Relaxed structures: MoRh2

Films of MoRh2 with (100) faces were cut to different thicknesses. Each has the bulk's composition, and bare surfaces. Indices refer to the conventional cell of the ordered crystal (Pnma). On the hexagonal axes of the simpler crystal in which Mo and Rh aren't told apart, (100) is of the type {10-10}. The in-plane lattice was held at the bulk's, and all atoms relaxed.

MoRh2 (Pnma), relaxed in PBEsol:
{"group": "Pnma", "cell": {"a": 4.724, "b": 4.32, "c": 8.22}, "sites": [["Mo", "4c", 0.1694, 0.25, 0.8434], ["Rh", "4c", 0.1605, 0.25, 0.1703], ["Rh", "4c", 0.1664, 0.25, 0.5061]]}

MoRh2 (Pnma), relaxed in r2SCAN+D3(BJ):
{"group": "Pnma", "cell": {"a": 4.731, "b": 4.325, "c": 8.228}, "sites": [["Mo", "4c", 0.1697, 0.25, 0.844], ["Rh", "4c", 0.1595, 0.25, 0.1706], ["Rh", "4c", 0.1663, 0.25, 0.5068]]}

The (100) surface of MoRh2 (Pnma), 4.7 Å film, relaxed in r2SCAN:
12
Lattice="4.3397 0 0 0 8.2629 0 0 0 16.2074" pbc="T T F"
Rh 1.085 2.677 6.587
Rh 1.085 8.258 6.611
Mo 1.085 5.511 6.731
Mo 3.255 1.36 7.339
Rh 3.255 4.133 7.287
Rh 3.255 6.8 7.321
Rh 1.085 1.463 8.887
Rh 1.085 4.13 8.92
Mo 1.085 6.903 8.868
Mo 3.255 2.752 9.476
Rh 3.255 0.005 9.596
Rh 3.255 5.586 9.621

The (100) surface of MoRh2 (Pnma), 4.7 Å film, relaxed in PBEsol:
12
Lattice="4.3201 0 0 0 8.2196 0 0 0 16.2074" pbc="T T F"
Rh 1.08 -0.001 6.627
Rh 1.08 2.678 6.605
Mo 1.08 5.478 6.718
Mo 3.24 1.351 7.338
Rh 3.24 4.109 7.297
Rh 3.24 6.767 7.318
Rh 1.08 1.453 8.89
Rh 1.08 4.11 8.91
Mo 1.08 6.868 8.869
Mo 3.24 2.741 9.489
Rh 3.24 0.001 9.58
Rh 3.24 5.541 9.603

The (100) surface of MoRh2 (Pnma), 4.7 Å film, relaxed in r2SCAN+D3(BJ):
12
Lattice="4.3252 0 0 0 8.2271 0 0 0 16.2074" pbc="T T F"
Rh 1.081 2.668 6.576
Rh 1.081 8.219 6.594
Mo 1.081 5.486 6.724
Mo 3.244 1.349 7.335
Rh 3.244 4.111 7.289
Rh 3.244 6.773 7.326
Rh 1.081 1.454 8.882
Rh 1.081 4.116 8.919
Mo 1.081 6.878 8.872
Mo 3.244 2.741 9.483
Rh 3.244 0.008 9.613
Rh 3.244 5.559 9.631

The (100) surface of MoRh2 (Pnma), 7.1 Å film, relaxed in r2SCAN:
18
Lattice="4.3397 0 0 0 8.2629 0 0 0 18.5693" pbc="T T F"
Rh 1.085 0.016 6.584
Rh 1.085 2.698 6.598
Mo 1.085 5.427 6.721
Mo 3.255 1.348 7.296
Rh 3.255 4.111 7.316
Rh 3.255 6.828 7.3
Rh 1.085 1.385 8.884
Rh 1.085 4.149 8.947
Mo 1.085 6.927 8.854
Rh 3.255 0.018 9.622
Mo 3.255 2.795 9.715
Rh 3.255 5.516 9.686
Rh 1.085 2.696 11.269
Mo 1.085 5.48 11.274
Rh 1.085 8.242 11.253
Mo 3.255 1.295 11.849
Rh 3.255 4.147 11.986
Rh 3.255 6.829 11.971

The (100) surface of MoRh2 (Pnma), 7.1 Å film, relaxed in PBEsol:
18
Lattice="4.3201 0 0 0 8.2196 0 0 0 18.5693" pbc="T T F"
Rh 1.08 0.01 6.602
Rh 1.08 2.69 6.612
Mo 1.08 5.392 6.714
Mo 3.24 1.342 7.306
Rh 3.24 4.088 7.326
Rh 3.24 6.792 7.313
Rh 1.08 1.378 8.892
Rh 1.08 4.13 8.941
Mo 1.08 6.893 8.863
Rh 3.24 0.02 9.628
Mo 3.24 2.783 9.707
Rh 3.24 5.488 9.678
Rh 1.08 8.198 11.243
Rh 1.08 2.683 11.257
Mo 1.08 5.451 11.264
Mo 3.24 1.282 11.856
Rh 3.24 4.12 11.968
Rh 3.24 6.8 11.957

The (100) surface of MoRh2 (Pnma), 7.1 Å film, relaxed in r2SCAN+D3(BJ):
18
Lattice="4.3252 0 0 0 8.2271 0 0 0 18.5693" pbc="T T F"
Rh 1.081 0.01 6.575
Rh 1.081 2.688 6.589
Mo 1.081 5.403 6.712
Mo 3.244 1.342 7.294
Rh 3.244 4.091 7.32
Rh 3.244 6.799 7.303
Rh 1.081 1.381 8.88
Rh 1.081 4.134 8.944
Mo 1.081 6.898 8.854
Rh 3.244 0.02 9.625
Mo 3.244 2.784 9.716
Rh 3.244 5.494 9.69
Rh 1.081 8.205 11.25
Rh 1.081 2.685 11.267
Mo 1.081 5.456 11.276
Mo 3.244 1.29 11.857
Rh 3.244 4.123 11.994
Rh 3.244 6.801 11.981

The (100) surface of MoRh2 (Pnma), 9.4 Å film, relaxed in r2SCAN:
24
Lattice="4.3397 0 0 0 8.2629 0 0 0 20.9313" pbc="T T F"
Rh 1.085 0.038 6.548
Rh 1.085 2.752 6.582
Mo 1.085 5.487 6.678
Mo 3.255 1.402 7.309
Rh 3.255 4.168 7.308
Rh 3.255 6.868 7.309
Rh 1.085 1.407 8.846
Mo 1.085 6.99 8.84
Rh 1.085 4.201 8.916
Mo 3.255 2.848 9.6
Rh 3.255 0.09 9.676
Rh 3.255 5.576 9.708
Rh 1.085 2.687 11.224
Mo 1.085 5.415 11.331
Rh 1.085 8.172 11.255
Rh 3.255 4.062 12.015
Mo 3.255 1.273 12.091
Rh 3.255 6.856 12.086
Rh 1.085 1.395 13.622
Rh 1.085 4.095 13.623
Mo 1.085 6.861 13.623
Mo 3.255 2.776 14.254
Rh 3.255 5.511 14.349
Rh 3.255 8.225 14.383

The (100) surface of MoRh2 (Pnma), 9.4 Å film, relaxed in PBEsol:
24
Lattice="4.3201 0 0 0 8.2196 0 0 0 20.9313" pbc="T T F"
Rh 1.08 0.031 6.577
Rh 1.08 2.735 6.606
Mo 1.08 5.445 6.681
Mo 3.24 1.383 7.32
Rh 3.24 4.136 7.326
Rh 3.24 6.825 7.325
Rh 1.08 1.396 8.864
Rh 1.08 4.176 8.92
Mo 1.08 6.945 8.857
Mo 3.24 2.823 9.616
Rh 3.24 0.078 9.68
Rh 3.24 5.537 9.708
Rh 1.08 2.683 11.223
Mo 1.08 5.397 11.315
Rh 1.08 8.142 11.251
Rh 3.24 4.044 12.011
Mo 3.24 1.275 12.075
Rh 3.24 6.824 12.067
Rh 1.08 1.394 13.607
Rh 1.08 4.083 13.605
Mo 1.08 6.836 13.611
Mo 3.24 2.775 14.251
Rh 3.24 5.485 14.325
Rh 3.24 8.189 14.355

The (100) surface of MoRh2 (Pnma), 9.4 Å film, relaxed in r2SCAN+D3(BJ):
24
Lattice="4.3252 0 0 0 8.2271 0 0 0 20.9313" pbc="T T F"
Rh 1.081 0.035 6.546
Rh 1.081 2.741 6.579
Mo 1.081 5.46 6.675
Mo 3.244 1.393 7.31
Rh 3.244 4.148 7.314
Rh 3.244 6.84 7.315
Rh 1.081 1.401 8.847
Mo 1.081 6.958 8.846
Rh 1.081 4.182 8.919
Mo 3.244 2.834 9.606
Rh 3.244 0.089 9.68
Rh 3.244 5.552 9.711
Rh 1.081 2.675 11.22
Mo 1.081 5.393 11.325
Rh 1.081 8.138 11.251
Rh 3.244 4.045 12.013
Mo 3.244 1.269 12.085
Rh 3.244 6.826 12.084
Rh 1.081 1.387 13.616
Rh 1.081 4.079 13.617
Mo 1.081 6.834 13.621
Mo 3.244 2.767 14.257
Rh 3.244 5.486 14.353
Rh 3.244 8.192 14.386
